Relaxed structures: NbS2

Biaxial strain was applied to NbS2 in the (0001) plane. Positive strain is tensile. The atoms and the rest of the lattice relaxed, so that the only stress is the imposed one.

NbS2 (R-3m), relaxed in LDA (SIESTA):
{"group": "R-3m", "cell": {"a": 3.293, "c": 17.605}, "sites": [["Nb", "3a", 0, 0, 0], ["S", "6c", 0, 0, 0.2453]]}

NbS2 (R-3m), -1.2% biaxial strain in the (0001) plane, relaxed in r2SCAN+D3(BJ) (our DFT code):
{"group": "R-3m", "cell": {"a": 3.33, "c": 18.218}, "sites": [["Nb", "3a", 0, 0, 0], ["S", "6c", 0, 0, 0.2486]]}

NbS2 (R-3m), -1.2% biaxial strain in the (0001) plane, relaxed in rVV10 (our DFT code):
{"group": "R-3m", "cell": {"a": 3.368, "c": 18.366}, "sites": [["Nb", "3a", 0, 0, 0], ["S", "6c", 0, 0, 0.248]]}

NbS2 (R-3m), -1.2% biaxial strain in the (0001) plane, relaxed in LDA (SIESTA):
{"group": "R-3m", "cell": {"a": 3.253, "c": 17.703}, "sites": [["Nb", "3a", 0, 0, 0], ["S", "6c", 0, 0, 0.2447]]}

NbS2 (R-3m), +1.2% biaxial strain in the (0001) plane, relaxed in r2SCAN+D3(BJ) (our DFT code):
{"group": "R-3m", "cell": {"a": 3.411, "c": 18.043}, "sites": [["Nb", "3a", 0, 0, 0], ["S", "6c", 0, 0, 0.2497]]}

NbS2 (R-3m), +1.2% biaxial strain in the (0001) plane, relaxed in rVV10 (our DFT code):
{"group": "R-3m", "cell": {"a": 3.45, "c": 18.148}, "sites": [["Nb", "3a", 0, 0, 0], ["S", "6c", 0, 0, 0.249]]}

NbS2 (R-3m), +1.2% biaxial strain in the (0001) plane, relaxed in LDA (SIESTA):
{"group": "R-3m", "cell": {"a": 3.333, "c": 17.507}, "sites": [["Nb", "3a", 0, 0, 0], ["S", "6c", 0, 0, 0.2459]]}

NbS2 (R-3m), +2.4% biaxial strain in the (0001) plane, relaxed in r2SCAN+D3(BJ) (our DFT code):
{"group": "R-3m", "cell": {"a": 3.451, "c": 17.951}, "sites": [["Nb", "3a", 0, 0, 0], ["S", "6c", 0, 0, 0.2503]]}

NbS2 (R-3m), +2.4% biaxial strain in the (0001) plane, relaxed in rVV10 (our DFT code):
{"group": "R-3m", "cell": {"a": 3.49, "c": 18.037}, "sites": [["Nb", "3a", 0, 0, 0], ["S", "6c", 0, 0, 0.2495]]}

NbS2 (R-3m), +2.4% biaxial strain in the (0001) plane, relaxed in LDA (SIESTA):
{"group": "R-3m", "cell": {"a": 3.372, "c": 17.402}, "sites": [["Nb", "3a", 0, 0, 0], ["S", "6c", 0, 0, 0.2465]]}

NbS2 (R-3m), +2.4% biaxial strain in the (0001) plane, other dimensions held, relaxed in r2SCAN+D3(BJ) (our DFT code):
{"group": "R-3m", "cell": {"a": 3.451, "c": 18.13}, "sites": [["Nb", "3a", 0, 0, 0], ["S", "6c", 0, 0, 0.251]]}

NbS2 (R-3m), +2.4% biaxial strain in the (0001) plane, other dimensions held, relaxed in rVV10 (our DFT code):
{"group": "R-3m", "cell": {"a": 3.49, "c": 18.256}, "sites": [["Nb", "3a", 0, 0, 0], ["S", "6c", 0, 0, 0.2504]]}

NbS2 (R-3m), +2.4% biaxial strain in the (0001) plane, other dimensions held, relaxed in LDA (SIESTA):
{"group": "R-3m", "cell": {"a": 3.372, "c": 17.598}, "sites": [["Nb", "3a", 0, 0, 0], ["S", "6c", 0, 0, 0.2473]]}
